Li2InNiF8 (Cmmm)

This crystal was derived from Ag2InNiF8 (P2/m) by replacing Ag by Li.

Method
The geometry is from rev-vdW-DF2 (VASP, 520 eV cutoff) under symmetry constraints. Single-point runs followed with the hybrid HSE06 (VASP) and r2SCAN+rVV10 (VASP).

Computing times, on virtual CPUs of a shared Intel Xeon server
Method | k-points | One run
rev-vdW-DF2 (VASP) | 6×5×6 | 2.2 min on 8 CPUs
r2SCAN+rVV10 (VASP) | 6×5×6 | 6.6 min on 6 CPUs
HSE06 (VASP) | 3×3×3 | 3.9 min on 16 CPUs
One run is the wall time to compute the 12-atom cell from scratch, at fixed geometry with those k-points, plus any analysis of its bands, orbitals and charges, which differs between methods.

The spins were started parallel, and another order may lie lower.

Structure
Orthorhombic, Cmmm (No. 65), with a = 6.504 Å, b = 6.596 Å, c = 6.312 Å
F 4g (0.223, 0, 0), 4h (0.188, 0, 1/2), 8n (0, 0.302, 0.230)
Ni 2b (0, 1/2, 0)
Li 4k (0, 0, 0.246)
In 2c (0, 1/2, 1/2)

Li has 6 F at 2.00 to 2.12 Å; In has 6 F at 2.03 to 2.15 Å; Ni has 6 F at 1.80 to 1.95 Å.

Properties
Property | rev-vdW-DF2 | HSE06 | r2SCAN+rVV10
Band gap (eV) | 0.48 | 3.12 | 0.98
Formation energy (eV/atom) | −2.445 | n/a | n/a
Spin moment per atom (μB) | 0.08 | 0.08 | 0.08
Volume per atom (Å³) | 11.28 | n/a | n/a

In rev-vdW-DF2 the valence edge is mainly Ni d and F p; the conduction edge is mainly Ni d and F p. The Bethe-Salpeter method HSE06+BSE in the program VASP has no result, as its attraction between an electron and a hole came out nearly as large as the gap, or larger. PBEsol+DMFT in the program w2dynamics has no result, as its moments came out too far above those with which the cell was relaxed.